Relaxed structures: TiPdNiAu

In TiPdNiAu, every Ni atom was replaced by Cu, Ir or Pt. Each began in the structure of TiPdNiAu, and the atoms and the lattice relaxed within its symmetry.

TiPdNiAu (I-4m2), relaxed in HSE06:
{"group": "I-4m2", "cell": {"a": 3.858, "c": 7.685}, "sites": [["Au", "2b", 0, 0, 0.5], ["Ni", "2d", 0, 0.5, 0.75], ["Pd", "2c", 0, 0.5, 0.25], ["Ti", "2a", 0, 0, 0]]}

TiPdCuAu (I-4m2), spin-polarized, relaxed in PBEsol:
{"group": "I-4m2", "cell": {"a": 3.82, "c": 7.944}, "sites": [["Au", "2b", 0, 0, 0.5], ["Cu", "2d", 0, 0.5, 0.75], ["Pd", "2c", 0, 0.5, 0.25], ["Ti", "2a", 0, 0, 0]]}

TiPdCuAu (I-4m2), spin-polarized, relaxed in HSE06:
{"group": "I-4m2", "cell": {"a": 3.834, "c": 8.141}, "sites": [["Au", "2b", 0, 0, 0.5], ["Cu", "2d", 0, 0.5, 0.75], ["Pd", "2c", 0, 0.5, 0.25], ["Ti", "2a", 0, 0, 0]]}

TiPdIrAu (I-4m2), relaxed in PBEsol:
{"group": "I-4m2", "cell": {"a": 3.966, "c": 7.621}, "sites": [["Au", "2b", 0, 0, 0.5], ["Ir", "2d", 0, 0.5, 0.75], ["Pd", "2c", 0, 0.5, 0.25], ["Ti", "2a", 0, 0, 0]]}

TiPdIrAu (I-4m2), relaxed in HSE06:
{"group": "I-4m2", "cell": {"a": 4.003, "c": 7.571}, "sites": [["Au", "2b", 0, 0, 0.5], ["Ir", "2d", 0, 0.5, 0.75], ["Pd", "2c", 0, 0.5, 0.25], ["Ti", "2a", 0, 0, 0]]}

TiPdPtAu (I-4m2), relaxed in HSE06:
{"group": "I-4m2", "cell": {"a": 3.971, "c": 7.809}, "sites": [["Au", "2b", 0, 0, 0.5], ["Pd", "2c", 0, 0.5, 0.25], ["Pt", "2d", 0, 0.5, 0.75], ["Ti", "2a", 0, 0, 0]]}

TiPdIrAu (I-4m2), held on the lattice of TiPdNiAu, relaxed in r2SCAN:
{"group": "I-4m2", "cell": {"a": 3.859, "c": 7.711}, "sites": [["Au", "2b", 0, 0, 0.5], ["Ir", "2d", 0, 0.5, 0.75], ["Pd", "2c", 0, 0.5, 0.25], ["Ti", "2a", 0, 0, 0]]}

TiPdIrAu (I-4m2), held on the lattice of TiPdNiAu, relaxed in PBEsol:
{"group": "I-4m2", "cell": {"a": 3.836, "c": 7.663}, "sites": [["Au", "2b", 0, 0, 0.5], ["Ir", "2d", 0, 0.5, 0.75], ["Pd", "2c", 0, 0.5, 0.25], ["Ti", "2a", 0, 0, 0]]}

TiPdIrAu (I-4m2), held on the lattice of TiPdNiAu, relaxed in HSE06:
{"group": "I-4m2", "cell": {"a": 3.858, "c": 7.685}, "sites": [["Au", "2b", 0, 0, 0.5], ["Ir", "2d", 0, 0.5, 0.75], ["Pd", "2c", 0, 0.5, 0.25], ["Ti", "2a", 0, 0, 0]]}
